Relaxed structures: Be4Se3S

Biaxial strain was applied to Be4Se3S in the (111) plane. Positive strain is tensile. The atoms and the rest of the lattice relaxed, so that the only stress is the imposed one.

Be4Se3S (P-43m), -1% biaxial strain in the (111) plane, relaxed in PBE (VASP):
{"group": "R3m", "cell": {"a": 7.148, "c": 8.876}, "sites": [["Be", "3a", 0, 0, 0.0077], ["Be", "9b", 0.0096, 0.5048, 0.9981], ["S", "3a", 0, 0, 0.2497], ["Se", "9b", 0.1667, 0.3334, 0.5828]]}

Be4Se3S (P-43m), -2% biaxial strain in the (111) plane, relaxed in PBE (VASP):
{"group": "R3m", "cell": {"a": 7.076, "c": 8.911}, "sites": [["Be", "3a", 0, 0, 0.0084], ["Be", "9b", 0.0097, 0.5048, 0.9986], ["S", "3a", 0, 0, 0.2493], ["Se", "9b", 0.1668, 0.3335, 0.5822]]}

Be4Se3S (P-43m), -3% biaxial strain in the (111) plane, relaxed in PBE (VASP):
{"group": "R3m", "cell": {"a": 7.004, "c": 8.947}, "sites": [["Be", "3a", 0, 0, 0.0091], ["Be", "9b", 0.0097, 0.5048, 0.9991], ["S", "3a", 0, 0, 0.2489], ["Se", "9b", 0.1668, 0.3336, 0.5816]]}

Be4Se3S (P-43m), -3% biaxial strain in the (111) plane, other dimensions held, relaxed in PBE (VASP):
{"group": "R3m", "cell": {"a": 7.004, "c": 8.843}, "sites": [["Be", "3a", 0, 0, 0.0087], ["Be", "9b", 0.0098, 0.5049, 0.9987], ["S", "3a", 0, 0, 0.2491], ["Se", "9b", 0.1668, 0.3336, 0.582]]}
